Hf6Zn4InPb (I4/mmm)

This crystal was derived from Hf3Zn2In (P4/mmm) by replacing 50% of the In by Pb in an ordered pattern.

Our DFT code relaxed the cell in PBEsol, with our DFT code's soft PAW datasets, plane waves to 420 eV, Gaussian smearing of 0.1 eV. A copy was also relaxed with the hybrid HSE06 (our DFT code) and the machine-learned potential MACE-MPA-0.

Computing times, on virtual CPUs of a shared AMD EPYC server
Method | k-points | One run
PBEsol (our DFT code) | 7×7×7 | 89 s on 1 CPU
r2SCAN (our DFT code) | 7×7×7 | 71 s on 1 CPU
HSE12s (our DFT code) | 7×7×7 | 2.1 min on 16 CPUs
HSE06 (our DFT code) | 7×7×7 | 2.4 min on 16 CPUs
MACE-MPA-0 | n/a | under 1 s on 1 CPU
One run is the wall time to compute the 12-atom cell from scratch, at fixed geometry with those k-points, plus any analysis of its bands, orbitals and charges, which differs between methods.

HSE06 tends to make a metal's bands too wide and its moments too large, so a GGA is often nearer to measurement. The density of states is a broadened average over interpolated bands, and can be 20% or more from the value at the Fermi level itself.

The crystal is tetragonal (I4/mmm). Its primitive cell in extended XYZ format, in Å:
12
Lattice="-3.0557 3.0557 0 -3.0557 -3.0557 0 3.0557 0 12.0666" pbc="T T T"
Zn -1.528 -1.528 1.879
Zn -1.528 1.528 1.869
Zn -1.528 -1.528 10.188
Zn -1.528 1.528 10.197
Pb -1.528 -1.528 6.033
In -1.528 1.528 6.033
Hf 0 0 0
Hf -3.056 0 0
Hf 0 0 3.684
Hf -3.056 0 3.684
Hf 0 0 8.382
Hf -3.056 0 8.382

At 0 K, PBEsol finds no imaginary vibration at the zone centre, though MACE-MPA-0 finds it unstable, with imaginary vibration in a supercell of 48 atoms (down to 36i cm⁻¹).

Formation energy (eV/atom): PBEsol gives −0.151, HSE06 gives −0.110, MACE-MPA-0 gives −0.115
Volume per atom (Å³): PBEsol gives 18.78, HSE06 gives 19.55, MACE-MPA-0 gives 19.58
Bulk modulus (GPa): PBEsol gives 111, MACE-MPA-0 gives 103
Density of states within 0.4 eV of E_F (states/eV per atom): PBEsol gives 0.73, HSE06 gives 0.55
Shear modulus (GPa): PBEsol gives 48, MACE-MPA-0 gives 36

It has no band gap in PBEsol, and the states at the Fermi level are mainly Hf d. It has none in HSE12s or HSE06 either. VdW-DF2 in the program VASP disagrees on the volume per atom, giving 21.02 Å³.